Relaxed structures: BaNiSn

Films of BaNiSn were cut with (001) or (110) faces. Each has the bulk's composition, and bare surfaces. Indices refer to the conventional cell of the ordered crystal (P213). The in-plane lattice was held at the bulk's, and all atoms relaxed.

BaNiSn (P213), relaxed in PBEsol:
{"group": "P2_13", "cell": {"a": 6.853}, "sites": [["Ba", "4a", 0.0953, 0.0953, 0.0953], ["Ni", "4a", 0.1635, 0.3365, 0.6635], ["Sn", "4a", 0.0951, 0.5951, 0.9049]]}

The (001) surface of BaNiSn (P213), 10.3 Å film, relaxed in r2SCAN:
18
Lattice="6.9358 0 0 0 6.9358 0 0 0 22.0938" pbc="T T F"
Ba 2.739 4.081 6.745
Sn 6.063 3.208 6.845
Ni 1.077 1.878 7.375
Ba 6.302 6.466 8.235
Sn 2.907 0.561 8.311
Ni 4.57 2.367 8.607
Ni 2.424 5.769 10.009
Ba 0.732 2.859 10.292
Sn 4.212 4.086 10.341
Ba 4.2 0.609 11.802
Sn 0.744 6.318 11.753
Ni 5.892 4.635 12.084
Ni 1.102 1.101 13.486
Sn 6.375 2.907 13.783
Ba 2.834 3.938 13.859
Ni 4.545 1.59 14.718
Sn 2.595 0.26 15.249
Ba 6.207 6.323 15.349

The (001) surface of BaNiSn (P213), 10.3 Å film, relaxed in PBEsol:
18
Lattice="6.8532 0 0 0 6.8532 0 0 0 22.0938" pbc="T T F"
Sn 5.979 3.372 6.657
Ba 2.656 4.053 6.981
Ni 0.705 1.907 7.78
Sn 2.851 0.774 8.342
Ba 6.233 6.366 8.365
Ni 4.86 2.289 8.548
Ni 2.424 5.752 9.978
Sn 4.212 4.006 10.268
Ba 0.735 2.896 10.446
Ba 4.161 0.531 11.648
Sn 0.785 6.273 11.826
Ni 5.85 4.528 12.116
Ni 1.434 1.138 13.545
Ba 2.807 3.914 13.729
Sn 6.277 2.652 13.751
Ni 4.132 1.519 14.313
Ba 6.082 6.227 15.113
Sn 2.553 0.054 15.437

The (110) surface of BaNiSn (P213), 9.7 Å film, relaxed in r2SCAN:
24
Lattice="6.9358 0 0 0 9.8088 0 0 0 22.1157" pbc="T T F"
Ba 2.828 7.547 6.634
Sn 6.214 6.333 7.234
Ba 4.06 3.259 7.375
Ni 2.295 0.904 7.962
Ni 1.109 5.046 8.227
Sn 0.564 2.627 8.275
Ni 4.628 7.245 8.915
Sn 4.307 9.723 8.914
Ba 0.677 8.879 9.746
Ni 5.839 1.641 9.833
Sn 2.813 5.811 9.839
Ba 6.282 4.96 10.824
Ba 2.814 2.397 11.291
Sn 6.281 1.546 12.277
Ni 2.371 5.716 12.282
Ba 4.145 8.287 12.37
Ni 1.16 0.112 13.201
Sn 0.839 7.442 13.201
Sn 4.031 4.73 13.84
Ni 4.577 2.311 13.889
Ni 5.763 6.453 14.154
Ba 0.593 4.098 14.741
Sn 2.746 1.024 14.881
Ba 6.296 9.618 15.481

The (110) surface of BaNiSn (P213), 9.7 Å film, relaxed in PBEsol:
24
Lattice="6.8532 0 0 0 9.6919 0 0 0 22.1157" pbc="T T F"
Ba 2.788 7.443 6.718
Sn 6.133 6.256 7.269
Ba 3.993 3.229 7.436
Ni 2.248 0.854 7.938
Ni 1.127 4.997 8.228
Sn 0.561 2.599 8.285
Sn 4.25 9.617 8.947
Ni 4.598 7.164 8.977
Ni 5.745 1.666 9.832
Ba 0.671 8.787 9.766
Sn 2.789 5.735 9.87
Ba 6.217 4.901 10.819
Ba 2.79 2.367 11.297
Sn 6.215 1.534 12.245
Ni 2.318 5.603 12.284
Ba 4.097 8.173 12.35
Ni 1.172 0.105 13.138
Sn 0.823 7.344 13.169
Sn 3.987 4.669 13.83
Ni 4.554 2.272 13.888
Ni 5.675 6.414 14.178
Ba 0.566 4.04 14.68
Sn 2.706 1.012 14.847
Ba 6.215 9.518 15.397
